Relaxed structures: Pb3ZrTi2O9

One point defect at a time was put into Pb3ZrTi2O9: O vacancy (site 6 of 6); Ti vacancy (site 1 of 2); Zr interstitial. The perfect cell has 30 atoms. Its lattice was held, and the atoms relaxed.

Pb3ZrTi2O9 (P4mm), relaxed in LDA (Quantum ESPRESSO):
{"group": "P4mm", "cell": {"a": 3.924, "c": 12.368}, "sites": [["O", "1b", 0.5, 0.5, 0.3522], ["O", "1b", 0.5, 0.5, 0.6721], ["O", "1b", 0.5, 0.5, 0.9944], ["O", "2c", 0, 0.5, 0.1527], ["O", "2c", 0, 0.5, 0.5082], ["O", "2c", 0, 0.5, 0.8299], ["Pb", "1a", 0, 0, 0.0253], ["Pb", "1a", 0, 0, 0.3867], ["Pb", "1a", 0, 0, 0.7051], ["Ti", "1b", 0.5, 0.5, 0.5283], ["Ti", "1b", 0.5, 0.5, 0.8516], ["Zr", "1b", 0.5, 0.5, 0.1928]]}

A neutral O vacancy (site 6 of 6) in Pb3ZrTi2O9 (P4mm), 30-atom cell, relaxed in LDA (Quantum ESPRESSO):
29
Lattice="-3.9242 3.9242 0 -3.9242 -3.9242 0 3.9242 0 12.3683" pbc="T T T"
Pb -3.924 0 0.237
Pb 0 0 0.237
O -3.941 -1.962 1.908
O -5.886 -0.017 1.908
O -1.962 0.017 1.908
O -3.907 1.962 1.908
Zr -1.962 -1.962 2.352
Zr -1.962 1.962 2.466
O -1.962 -1.962 4.367
O -1.962 1.962 4.417
Pb -3.924 0 4.807
Pb 0 0 4.807
O -0.002 -1.962 6.321
O -1.962 -0.002 6.321
O 1.962 0.002 6.321
O 0.002 1.962 6.321
Ti -1.962 -1.962 6.436
Ti -1.962 1.962 6.55
O -1.962 -1.962 8.344
O -1.962 1.962 8.368
Pb -3.924 0 8.671
Pb 0 0 8.671
Ti -1.962 -1.962 10.248
O -0.017 -1.962 10.302
O -1.962 -0.017 10.302
O 1.962 0.017 10.302
O 0.017 1.962 10.302
Ti -1.962 1.962 10.514
O -1.962 1.962 12.311

A neutral Ti vacancy (site 1 of 2) in Pb3ZrTi2O9 (P4mm), 30-atom cell, spin-polarized, relaxed in LDA (Quantum ESPRESSO):
29
Lattice="-3.9242 3.9242 0 -3.9242 -3.9242 0 3.9242 0 12.3683" pbc="T T T"
Pb -3.924 0 0.288
Pb 0 0 0.288
O -3.931 -1.962 1.807
O -5.886 -0.006 1.807
O -1.962 0.006 1.807
O -3.918 1.962 1.807
Zr -1.962 -1.962 2.321
Zr -1.962 1.962 2.337
O -1.962 -1.962 4.247
O -1.962 1.962 4.306
Pb -3.924 0 5.101
Pb 0 0 5.101
O -1.962 0.098 6.231
O -3.826 1.962 6.231
O -0.098 1.962 6.231
O -1.962 3.826 6.231
Ti -1.962 1.962 6.606
O -1.962 1.962 8.416
O -1.962 -1.962 8.511
Pb -3.924 0 8.683
Pb 0 0 8.683
O 0.005 -1.962 10.27
O -1.962 0.005 10.27
O 1.962 -0.005 10.27
O -0.005 1.962 10.27
Ti -1.962 -1.962 10.501
Ti -1.962 1.962 10.507
O -1.962 -1.962 12.297
O -1.962 1.962 12.274

A neutral Zr interstitial in Pb3ZrTi2O9 (P4mm), 30-atom cell, relaxed in LDA (Quantum ESPRESSO):
{"group": "I4mm", "cell": {"a": 5.55, "c": 24.737}, "sites": [["O", "4b", 0, 0.5, 0.1827], ["O", "4b", 0, 0.5, 0.3394], ["O", "4b", 0, 0.5, 0.4957], ["O", "8c", 0.2356, 0.2356, 0.5781], ["O", "8c", 0.2443, 0.2443, 0.7599], ["O", "8c", 0.2491, 0.2491, 0.9149], ["Pb", "2a", 0, 0, 0.2018], ["Pb", "2a", 0, 0, 0.3512], ["Pb", "2a", 0, 0, 0.5115], ["Pb", "2a", 0, 0, 0.6978], ["Pb", "2a", 0, 0, 0.8411], ["Pb", "2a", 0, 0, 0.973], ["Ti", "4b", 0, 0.5, 0.267], ["Ti", "4b", 0, 0.5, 0.4237], ["Zr", "2a", 0, 0, 0.0844], ["Zr", "4b", 0, 0.5, 0.104]]}
